Relaxed structures: Ga4Al2N5P

One point defect at a time was put into Ga4Al2N5P: Ga-on-Al antisite (next to 4 N); Ga vacancy (site 1 of 4); P-on-Ga antisite (site 4 of 4). The perfect cell has 36 atoms. Its lattice was held, and the atoms relaxed.

Ga4Al2N5P (Cm), relaxed in LDA (CP2K):
{"group": "Cm", "cell": {"a": 12.06, "b": 3.247, "c": 7.72, "beta": 105.21}, "sites": [["Al", "2a", 0.055, 0.5, 0.1121], ["Al", "2a", 0.4723, 0.5, 0.4037], ["Ga", "2a", 0.1053, 0.5, 0.7293], ["Ga", "2a", 0.2134, 0, 0.4627], ["Ga", "2a", 0.2695, 0, 0.0242], ["Ga", "2a", 0.3883, 0.5, 0.7724], ["N", "2a", 0.0162, 0, 0.6541], ["N", "2a", 0.0727, 0, 0.2566], ["N", "2a", 0.172, 0.5, 0.9816], ["N", "2a", 0.2296, 0.5, 0.6108], ["N", "2a", 0.4069, 0, 0.9244], ["P", "2a", 0.3488, 0, 0.3181]]}

A neutral Ga-on-Al antisite (next to 4 N) in Ga4Al2N5P (Cm), 36-atom cell, relaxed in r2SCAN (our DFT code):
36
Lattice="2.0366 0 -7.492 -6.0641 4.9054 -0.0127 6.0641 4.9054 0.0127" pbc="T T T"
Ga 5.265 3.263 -7.308
Ga -0.819 4.905 -7.318
Ga 5.265 6.548 -7.308
Al 2.48 1.629 -6.653
Ga 2.484 4.905 -6.651
Al 2.48 8.182 -6.653
N -3.666 4.905 -5.579
N 2.392 3.229 -5.539
N 2.392 6.582 -5.539
P -0.457 1.629 -5.116
P -0.447 4.905 -5.117
P -0.457 8.182 -5.116
Al 0.862 3.262 -4.459
Al 6.94 4.905 -4.455
Al 0.862 6.548 -4.459
Ga 3.68 3.266 -4.011
Ga -2.382 4.905 -4.029
Ga 3.68 6.544 -4.011
N -2.486 3.271 -2.921
N 3.581 4.905 -2.914
N -2.486 6.54 -2.921
N 0.903 3.269 -2.584
N -5.158 4.905 -2.601
N 0.903 6.541 -2.584
Ga 1.83 1.635 -2.024
Ga 1.833 4.905 -2.036
Ga 1.83 8.176 -2.024
Ga -0.892 3.267 -1.71
Ga 5.173 4.905 -1.694
Ga -0.892 6.544 -1.71
N -0.969 1.636 -0.572
N -1.007 4.905 -0.601
N -0.969 8.174 -0.572
N -3.94 3.269 -0.152
N 2.171 4.905 -0.164
N -3.94 6.542 -0.152

A neutral Ga-on-Al antisite (next to 4 N) in Ga4Al2N5P (Cm), 36-atom cell, relaxed in PBEsol (our DFT code):
36
Lattice="2.0407 0 -7.5041 -6.0637 4.8988 -0.0093 6.0637 4.8988 0.0093" pbc="T T T"
Ga 5.27 3.259 -7.329
Ga -0.814 4.899 -7.335
Ga 5.27 6.539 -7.329
Al 2.481 1.627 -6.663
Ga 2.487 4.899 -6.662
Al 2.481 8.171 -6.663
N 2.401 3.227 -5.551
N -3.656 4.899 -5.587
N 2.401 6.57 -5.551
P -0.457 1.626 -5.129
P -0.449 4.899 -5.13
P -0.457 8.171 -5.129
Al 0.873 3.259 -4.462
Al 6.951 4.899 -4.46
Al 0.873 6.539 -4.462
Ga 3.681 3.262 -4.017
Ga -2.38 4.899 -4.031
Ga 3.681 6.535 -4.017
N -2.486 3.267 -2.923
N 3.581 4.899 -2.919
N -2.486 6.531 -2.923
N 0.9 3.265 -2.583
N -5.161 4.899 -2.597
N 0.9 6.532 -2.583
Ga 1.829 1.633 -2.027
Ga 1.832 4.899 -2.039
Ga 1.829 8.165 -2.027
Ga -0.893 3.263 -1.712
Ga 5.172 4.899 -1.699
Ga -0.893 6.535 -1.712
N -0.97 1.634 -0.573
N -1.007 4.899 -0.599
N -0.97 8.163 -0.573
N 2.171 4.899 -0.164
N -3.939 3.264 -0.149
N -3.939 6.534 -0.149

A neutral Ga vacancy (site 1 of 4) in Ga4Al2N5P (Cm), 36-atom cell, spin-polarized, relaxed in r2SCAN (our DFT code):
35
Lattice="2.0366 0 -7.492 -6.0641 4.9054 -0.0127 6.0641 4.9054 0.0127" pbc="T T T"
Ga 5.234 3.274 -7.42
Ga -0.806 4.905 -7.375
Ga 5.234 6.537 -7.42
Al 2.479 4.905 -6.668
Al 2.465 1.638 -6.647
Al 2.465 8.173 -6.647
N 2.389 3.273 -5.551
N -3.692 4.905 -5.558
N 2.389 6.537 -5.551
P -0.504 1.682 -5.174
P -0.504 8.129 -5.174
P -0.505 4.905 -5.141
Al 0.938 3.32 -4.404
Al 6.922 4.905 -4.434
Al 0.938 6.49 -4.404
Ga 3.658 3.274 -3.952
Ga -2.426 4.905 -3.984
Ga 3.658 6.537 -3.952
N 3.771 4.905 -2.967
N -2.473 3.277 -2.901
N -2.473 6.534 -2.901
N 0.818 3.103 -2.638
N -5.137 4.905 -2.61
N 0.818 6.708 -2.638
Ga 1.822 1.64 -2.031
Ga 1.822 8.171 -2.031
Ga -0.833 3.275 -1.707
Ga 5.212 4.905 -1.675
Ga -0.833 6.536 -1.707
N -0.97 4.905 -0.563
N -0.973 1.635 -0.549
N -0.973 8.176 -0.549
N -3.948 3.283 -0.151
N -3.948 6.527 -0.151
N 2.173 4.905 -0.004

A neutral Ga vacancy (site 1 of 4) in Ga4Al2N5P (Cm), 36-atom cell, spin-polarized, relaxed in PBEsol (our DFT code):
35
Lattice="2.0407 0 -7.5041 -6.0637 4.8988 -0.0093 6.0637 4.8988 0.0093" pbc="T T T"
N 4.224 4.899 -7.495
Ga 5.227 3.281 -7.445
Ga -0.804 4.899 -7.395
Ga 5.227 6.517 -7.445
Al 2.461 1.636 -6.655
Al 2.511 4.899 -6.685
Al 2.461 8.162 -6.655
N 2.412 3.274 -5.561
N -3.697 4.899 -5.562
N 2.412 6.523 -5.561
P -0.486 1.756 -5.192
P -0.517 4.899 -5.151
P -0.486 8.042 -5.192
Al 6.891 4.899 -4.456
Al 0.984 3.354 -4.391
Al 0.984 6.444 -4.391
Ga 3.686 3.272 -3.964
Ga -2.444 4.899 -3.983
Ga 3.686 6.526 -3.964
N 3.774 4.899 -2.986
N -2.478 3.271 -2.902
N -2.478 6.527 -2.902
N 0.805 3.102 -2.631
N -5.145 4.899 -2.617
N 0.805 6.695 -2.631
Ga 1.815 1.635 -2.036
Ga 1.815 8.162 -2.036
Ga -0.846 3.272 -1.701
Ga 5.201 4.899 -1.688
Ga -0.846 6.526 -1.701
N -0.98 1.632 -0.55
N -0.974 4.899 -0.559
N -0.98 8.166 -0.55
N -3.952 3.281 -0.15
N -3.952 6.516 -0.15

A neutral P-on-Ga antisite (site 4 of 4) in Ga4Al2N5P (Cm), 36-atom cell, relaxed in r2SCAN (our DFT code):
36
Lattice="2.0366 0 -7.492 -6.0641 4.9054 -0.0127 6.0641 4.9054 0.0127" pbc="T T T"
Ga 5.198 3.336 -7.277
Ga -0.792 4.905 -7.299
Ga 5.198 6.475 -7.277
Al 2.466 4.905 -6.764
Al 2.514 1.601 -6.637
Al 2.514 8.21 -6.637
N 2.384 3.256 -5.73
N 2.384 6.555 -5.73
N -3.705 4.905 -5.527
P -0.427 1.721 -5.094
P -0.475 4.905 -5.093
P -0.427 8.09 -5.094
Al 0.997 3.383 -4.441
Al 6.845 4.905 -4.428
Al 0.997 6.428 -4.441
Ga 3.655 3.357 -4.011
Ga -2.409 4.905 -4.023
Ga 3.655 6.453 -4.011
N -2.557 3.252 -2.929
N -2.557 6.558 -2.929
N 4.008 4.905 -2.64
N 0.816 3.218 -2.547
N 0.816 6.593 -2.547
N -5.339 4.905 -2.44
Ga 1.89 4.905 -2.238
Ga 1.793 1.669 -1.987
Ga 1.793 8.142 -1.987
Ga -0.941 3.266 -1.761
Ga -0.941 6.545 -1.761
P 5.261 4.905 -1.573
N -0.923 1.403 -0.621
N -1.021 4.905 -0.619
N -0.923 8.408 -0.621
N 2.107 4.905 -0.263
N -3.908 3.274 -0.14
N -3.908 6.537 -0.14

A neutral P-on-Ga antisite (site 4 of 4) in Ga4Al2N5P (Cm), 36-atom cell, relaxed in PBEsol (our DFT code):
36
Lattice="2.0407 0 -7.5041 -6.0637 4.8988 -0.0093 6.0637 4.8988 0.0093" pbc="T T T"
Ga 5.21 3.328 -7.291
Ga -0.786 4.899 -7.316
Ga 5.21 6.47 -7.291
Al 2.469 4.899 -6.767
Al 2.516 1.598 -6.649
Al 2.516 8.199 -6.649
N 2.394 3.253 -5.735
N 2.394 6.545 -5.735
N -3.699 4.899 -5.538
P -0.424 1.724 -5.101
P -0.473 4.899 -5.107
P -0.424 8.073 -5.101
Al 1.002 3.374 -4.45
Al 1.002 6.424 -4.45
Al 6.851 4.899 -4.435
Ga 3.658 3.346 -4.022
Ga -2.406 4.899 -4.029
Ga 3.658 6.452 -4.022
N -2.556 3.251 -2.935
N -2.556 6.547 -2.935
N 3.983 4.899 -2.652
N 0.824 3.227 -2.552
N 0.824 6.571 -2.552
N -5.348 4.899 -2.438
Ga 1.891 4.899 -2.211
Ga 1.794 1.667 -1.995
Ga 1.794 8.131 -1.995
Ga -0.941 3.264 -1.764
Ga -0.941 6.533 -1.764
P 5.251 4.899 -1.58
N -0.931 1.405 -0.624
N -1.018 4.899 -0.617
N -0.931 8.392 -0.624
N 2.111 4.899 -0.25
N -3.906 3.268 -0.141
N -3.906 6.529 -0.141

A neutral P-on-Ga antisite (site 4 of 4) in Ga4Al2N5P (Cm), 36-atom cell, relaxed in LDA (CP2K):
36
Lattice="2.0334 0 -7.4476 -6.0299 4.8711 -0.006 6.0299 4.8711 0.006" pbc="T T T"
Ga -0.778 4.871 -7.251
Ga 5.187 3.309 -7.235
Ga 5.187 6.433 -7.235
Al 2.46 4.871 -6.719
Al 2.504 1.591 -6.598
Al 2.504 8.151 -6.598
N 2.379 3.235 -5.692
N 2.379 6.507 -5.692
N -3.68 4.871 -5.497
P -0.412 1.716 -5.057
P -0.459 4.871 -5.059
P -0.412 8.027 -5.057
Al 0.998 3.355 -4.418
Al 6.814 4.871 -4.411
Al 0.998 6.387 -4.418
Ga 3.642 3.325 -3.998
Ga -2.387 4.871 -4
Ga 3.642 6.417 -3.998
N -2.54 3.232 -2.912
N -2.54 6.51 -2.912
N 3.966 4.871 -2.636
N 0.818 3.206 -2.54
N 0.818 6.536 -2.54
N -5.318 4.871 -2.42
Ga 1.881 4.871 -2.206
Ga 1.784 1.655 -1.982
Ga 1.784 8.087 -1.982
Ga -0.934 3.242 -1.747
Ga -0.934 6.5 -1.747
P 5.223 4.871 -1.573
N -0.925 1.396 -0.617
N -1.011 4.871 -0.608
N -0.925 8.346 -0.617
N 2.096 4.871 -0.249
N -3.889 3.25 -0.131
N -3.889 6.492 -0.131
